Relaxed structures: YCrPt6

In YCrPt6, every Pt atom was replaced by Co, Ni, Rh or Pd. Each began in the structure of YCrPt6, and the atoms and the lattice relaxed within its symmetry.

YCrPt6 (P4/mmm), spin-polarized, relaxed in LDA (our DFT code) (doubtful):
{"group": "P4/mmm", "cell": {"a": 3.931, "c": 7.907}, "sites": [["Cr", "1b", 0, 0, 0.5], ["Pt", "1c", 0.5, 0.5, 0], ["Pt", "1d", 0.5, 0.5, 0.5], ["Pt", "4i", 0, 0.5, 0.2663], ["Y", "1a", 0, 0, 0]]}

YCrCo6 (P4/mmm), spin-polarized, relaxed in LDA (our DFT code) (doubtful):
{"group": "P4/mmm", "cell": {"a": 3.559, "c": 7.133}, "sites": [["Co", "1c", 0.5, 0.5, 0], ["Co", "1d", 0.5, 0.5, 0.5], ["Co", "4i", 0, 0.5, 0.2831], ["Cr", "1b", 0, 0, 0.5], ["Y", "1a", 0, 0, 0]]}

YCrCo6 (P4/mmm), spin-polarized, relaxed in r2SCAN (our DFT code) (doubtful):
{"group": "P4/mmm", "cell": {"a": 3.68, "c": 7.541}, "sites": [["Co", "1c", 0.5, 0.5, 0], ["Co", "1d", 0.5, 0.5, 0.5], ["Co", "4i", 0, 0.5, 0.2786], ["Cr", "1b", 0, 0, 0.5], ["Y", "1a", 0, 0, 0]]}

YCrNi6 (P4/mmm), spin-polarized, relaxed in LDA (our DFT code) (doubtful):
{"group": "P4/mmm", "cell": {"a": 3.611, "c": 7.169}, "sites": [["Cr", "1b", 0, 0, 0.5], ["Ni", "1c", 0.5, 0.5, 0], ["Ni", "1d", 0.5, 0.5, 0.5], ["Ni", "4i", 0, 0.5, 0.2786], ["Y", "1a", 0, 0, 0]]}

YCrNi6 (P4/mmm), spin-polarized, relaxed in r2SCAN (our DFT code) (doubtful):
{"group": "P4/mmm", "cell": {"a": 3.69, "c": 7.309}, "sites": [["Cr", "1b", 0, 0, 0.5], ["Ni", "1c", 0.5, 0.5, 0], ["Ni", "1d", 0.5, 0.5, 0.5], ["Ni", "4i", 0, 0.5, 0.2764], ["Y", "1a", 0, 0, 0]]}

YCrRh6 (P4/mmm), relaxed in LDA (our DFT code):
{"group": "P4/mmm", "cell": {"a": 3.817, "c": 7.719}, "sites": [["Cr", "1b", 0, 0, 0.5], ["Rh", "1c", 0.5, 0.5, 0], ["Rh", "1d", 0.5, 0.5, 0.5], ["Rh", "4i", 0, 0.5, 0.2753], ["Y", "1a", 0, 0, 0]]}

YCrPd6 (P4/mmm), spin-polarized, not the ground state, relaxed in LDA (our DFT code):
{"group": "P4/mmm", "cell": {"a": 3.916, "c": 7.792}, "sites": [["Cr", "1b", 0, 0, 0.5], ["Pd", "1c", 0.5, 0.5, 0], ["Pd", "1d", 0.5, 0.5, 0.5], ["Pd", "4i", 0, 0.5, 0.2676], ["Y", "1a", 0, 0, 0]]}

YCrPd6 (P4/mmm), spin-polarized, not the ground state, relaxed in r2SCAN (our DFT code):
{"group": "P4/mmm", "cell": {"a": 4.012, "c": 7.956}, "sites": [["Cr", "1b", 0, 0, 0.5], ["Pd", "1c", 0.5, 0.5, 0], ["Pd", "1d", 0.5, 0.5, 0.5], ["Pd", "4i", 0, 0.5, 0.2633], ["Y", "1a", 0, 0, 0]]}

YCrRh6 (P4/mmm), held on the lattice of YCrPt6, spin-polarized, relaxed in PBEsol (VASP) (doubtful):
{"group": "P4/mmm", "cell": {"a": 3.96, "c": 7.962}, "sites": [["Cr", "1b", 0, 0, 0.5], ["Rh", "1c", 0.5, 0.5, 0], ["Rh", "1d", 0.5, 0.5, 0.5], ["Rh", "4i", 0, 0.5, 0.2792], ["Y", "1a", 0, 0, 0]]}

YCrRh6 (P4/mmm), held on the lattice of YCrPt6, spin-polarized, relaxed in LDA (our DFT code):
{"group": "P4/mmm", "cell": {"a": 3.93, "c": 7.909}, "sites": [["Cr", "1b", 0, 0, 0.5], ["Rh", "1c", 0.5, 0.5, 0], ["Rh", "1d", 0.5, 0.5, 0.5], ["Rh", "4i", 0, 0.5, 0.2803], ["Y", "1a", 0, 0, 0]]}

YCrRh6 (P4/mmm), held on the lattice of YCrPt6, spin-polarized, relaxed in r2SCAN (our DFT code) (doubtful):
{"group": "P4/mmm", "cell": {"a": 3.996, "c": 8.041}, "sites": [["Cr", "1b", 0, 0, 0.5], ["Rh", "1c", 0.5, 0.5, 0], ["Rh", "1d", 0.5, 0.5, 0.5], ["Rh", "4i", 0, 0.5, 0.2755], ["Y", "1a", 0, 0, 0]]}
